BaCaCo2O6 (P-6m2)

This crystal was derived from BaSrCo2O6 (P4/m; itself made from SrCoO3 by substitution) by relaxing it anew from a structure of space group P-6m2, then replacing Sr by Ca.

Structure relaxed by r2SCAN in the program VASP. Relaxed separately: PBEsol (VASP).

Computing times, on virtual CPUs of a shared Intel Xeon server
Method | k-points | One run
r2SCAN (VASP) | 7×7×7 | 3.8 min on 6 CPUs
PBEsol (VASP) | 7×7×7 | 2.3 min on 2 CPUs
One run is the wall time to compute the 10-atom cell from scratch, at fixed geometry with those k-points, plus any analysis of its bands, orbitals and charges, which differs between methods.

A machine-learned potential finds that this structure, once disturbed, distorts and gains at least 30 meV per atom. r2SCAN often misses the gap of magnetic compounds like this one. The density of states is a broadened average over interpolated bands, and can be 20% or more from the value at the Fermi level itself. Bulk BaCaCo2O6 was computed with parallel spins. At its relaxed geometry under PBEsol, one antiparallel start ends about 95 meV per magnetic atom higher, and no other order was tried.

Method | Formation energy (eV/atom) | Spin moment per atom (μB) | Volume per atom (Å³) | Density of states at E_F (states/eV per atom)
r2SCAN | −1.989 | 0.20 | 12.05 | 0.37
PBEsol | −1.877 | 0.20 | 11.79 | 0.47

It has no band gap in r2SCAN, and the states at the Fermi level are mainly Co d and O p.

At 0 K, the machine-learned potential MACE-MPA-0 finds it unstable, with imaginary vibration at the zone centre (down to 119i cm⁻¹).

The crystal is hexagonal (P-6m2). Its primitive cell in JSON:
{"lattice_angstrom": [[5.4571, 0.0, 0.0], [-2.7285, 4.726, 0.0], [0.0, 0.0, 4.6734]], "species": ["O", "O", "O", "O", "O", "O", "Co", "Co", "Ca", "Ba"], "fractional": [[0.363, 0.1815, 0.5], [0.8185, 0.1815, 0.5], [0.8185, 0.637, 0.5], [0.9782, 0.4891, 0.0], [0.5109, 0.4891, 0.0], [0.5109, 0.0218, 0.0], [0.6667, 0.3333, 0.2446], [0.6667, 0.3333, 0.7554], [0.3333, 0.6667, 0.5], [0.0, 0.0, 0.0]]}